Relaxed structures: ZrSeTe

Sheets with different numbers of (100) layers were taken from layered ZrSeTe, stacked as in the bulk. Indices refer to the conventional cell of the ordered crystal (Cm). On the hexagonal axes of the simpler crystal in which Se and Te aren't told apart, (100) is of the type {0001}. Each sheet stands free in vacuum, and its atoms and in-plane lattice relaxed.

A sheet of ZrSeTe (Cm), 1 layer, relaxed in r2SCAN+D3(BJ):
12
Lattice="3.8932 0 0 0 13.5075 0 0 0 16.6331" pbc="T T F"
Te 1.947 1.133 6.526
Te 0 4.564 6.496
Te 0 11.22 6.589
Se 1.947 7.855 6.845
Zr 0 0.033 8.364
Zr 1.947 3.415 8.36
Zr 0 6.777 8.378
Zr 1.947 10.032 8.408
Se 0 2.302 9.815
Se 1.947 5.62 9.869
Se 0 8.973 9.92
Te 1.947 12.367 10.164

A sheet of ZrSeTe (Cm), 1 layer, relaxed in rVV10:
12
Lattice="3.9107 0 0 0 13.5848 0 0 0 16.6331" pbc="T T F"
Te 1.955 1.143 6.495
Te 0 4.582 6.468
Te 0 11.294 6.544
Se 1.955 7.895 6.802
Zr 0 0.036 8.368
Zr 1.955 3.437 8.379
Zr 0 6.819 8.377
Zr 1.955 10.089 8.396
Se 0 2.308 9.86
Se 1.955 5.656 9.906
Se 0 9.029 9.944
Te 1.955 12.427 10.196

A sheet of ZrSeTe (Cm), 2 layers, relaxed in r2SCAN+D3(BJ):
24
Lattice="3.8869 0 0 0 13.4923 0 0 0 23.1778" pbc="T T F"
Te 1.943 1.145 6.492
Te 0 4.537 6.543
Te 0 11.166 6.54
Se 1.943 7.774 6.871
Zr 0 0.011 8.304
Zr 1.943 3.381 8.4
Zr 0 6.736 8.44
Zr 1.943 9.983 8.363
Se 0 2.237 9.832
Se 1.943 5.573 9.933
Se 0 8.965 9.917
Te 1.943 12.329 10.084
Te 1.943 1.182 13.051
Te 1.943 7.865 13.128
Te 0 11.241 13.12
Se 0 4.487 13.343
Zr 0 0.051 14.921
Zr 1.943 3.415 14.891
Zr 0 6.656 14.922
Zr 1.943 10.158 14.952
Se 0 2.275 16.398
Se 1.943 5.597 16.438
Se 1.943 12.434 16.387
Te 0 8.955 16.735

A sheet of ZrSeTe (Cm), 2 layers, relaxed in rVV10:
24
Lattice="3.9074 0 0 0 13.5899 0 0 0 23.1778" pbc="T T F"
Te 1.954 1.174 6.448
Te 0 4.572 6.514
Te 0 11.263 6.486
Se 1.954 7.827 6.825
Zr 0 0.024 8.292
Zr 1.954 10.056 8.338
Zr 1.954 3.416 8.415
Zr 0 6.792 8.44
Se 0 2.252 9.873
Se 0 9.044 9.937
Se 1.954 5.623 9.976
Te 1.954 12.42 10.096
Te 1.954 1.18 13.029
Te 1.954 7.924 13.091
Te 0 11.314 13.103
Se 0 4.51 13.299
Zr 0 0.047 14.945
Zr 1.954 3.435 14.894
Zr 0 6.692 14.914
Zr 1.954 10.224 14.97
Se 0 2.291 16.439
Se 1.954 12.512 16.438
Se 1.954 5.634 16.469
Te 0 8.998 16.776
